Monoclinic InLiS from first principles

This crystal was built from InCuO (C2/m; itself made from Cu2O by substitution) by replacing Cu by Li, then replacing O by S.

The geometry is from PBEsol (VASP, 520 eV cutoff) under symmetry constraints. Values from the machine-learned potential MACE-MPA-0 follow a separate relaxation.

Computing times, on virtual CPUs of a shared server
Method | k-points | One run
PBEsol (VASP) | 6×6×3 | 2.8 min on 4 CPUs
MACE-MPA-0 | n/a | under 1 s on 1 CPU
One run is the wall time to compute the 12-atom cell from scratch, at fixed geometry with those k-points, plus any analysis of its bands, orbitals and charges, which differs between methods.

An atom moved by 1.0 Å as the cell relaxed, so its bonds may not be those that it was built with. The cell's proportions changed by 50% as it relaxed. A machine-learned potential finds that this structure, once disturbed, distorts and gains at least 155 meV per atom. The density of states is a broadened average over interpolated bands, and can be 20% or more from the value at the Fermi level itself. The formation energy's elemental references include the S8 molecule.

data_InLiS
_symmetry_space_group_name_H-M 'C2/m'
_symmetry_Int_Tables_number 12
_cell_length_a 6.598
_cell_length_b 8.486
_cell_length_c 10.612
_cell_angle_alpha 90
_cell_angle_beta 96.59
_cell_angle_gamma 90
loop_
_atom_site_label
_atom_site_fract_x
_atom_site_fract_y
_atom_site_fract_z
S1 0.2568 0 0.0818
S2 0.2587 0 0.6777
Li1 0.25 0.25 0
Li2 0.6103 0 0.1187
In1 0.3544 0 0.3302
In2 0.25 0.25 0.5

At 0 K, MACE-MPA-0 finds it unstable, with imaginary vibration at the zone centre (down to 161i cm⁻¹).

Formation energy (eV/atom): PBEsol gives −0.551, MACE-MPA-0 gives −0.530
Volume per atom (Å³): PBEsol gives 24.59, MACE-MPA-0 gives 26.57
Density of states within 0.4 eV of E_F (states/eV per atom): PBEsol gives 0.14

It has no band gap in PBEsol, and the states at the Fermi level are mainly In p, In s and S p.